Computed properties of Fe3Co2Pt (P4/mmm)

Fe3Co2Pt was built from Fe3Co2Ni (P4/mmm; itself made from CoFe by substitution) by replacing Ni by Pt.

The geometry is from PBEsol (Quantum ESPRESSO, 45 Ry cutoff) under symmetry constraints. Values from the machine-learned potential PET-OMat-S follow a separate relaxation.

Computing times, on virtual CPUs of a shared server
Method | k-points | One run
PBEsol (Quantum ESPRESSO) | 13×13×5 | 4.1 min on 8 CPUs
PET-OMat-S | n/a | under 1 s on 1 CPU
One run is the wall time to compute the 6-atom cell from scratch, at fixed geometry with those k-points, plus any analysis of its bands, orbitals and charges, which differs between methods.

The cell's proportions changed by 22% as it relaxed. The density of states is a broadened average over interpolated bands, and can be 20% or more from the value at the Fermi level itself. The spins were started parallel, and another order may lie lower.

The crystal is tetragonal (P4/mmm). Its primitive cell in JSON:
{"lattice_angstrom": [[-2.7191, 0.0, 0.0], [0.0, -2.7191, 0.0], [0.0, 0.0, 9.5536]], "species": ["Fe", "Fe", "Fe", "Co", "Co", "Pt"], "fractional": [[0.0, 0.0, 0.692], [0.0, 0.0, 0.0], [0.0, 0.0, 0.308], [0.5, 0.5, 0.8507], [0.5, 0.5, 0.1493], [0.5, 0.5, 0.5]]}

Property | PBEsol | PET-OMat-S
Formation energy (eV/atom) | −0.072 | −0.088
Spin moment per atom (μB) | 2.00 | n/a
Volume per atom (Å³) | 11.77 | 12.32
Bulk modulus (GPa) | n/a | 189
Density of states at E_F (states/eV per atom) | 0.69 | n/a

It has no band gap in PBEsol, and the states at the Fermi level are mainly Fe d and Co d. The force field EAM has no result, as it relaxes the crystal to another structure.

At 0 K, PET-OMat-S finds no imaginary vibration in a supercell of 24 atoms.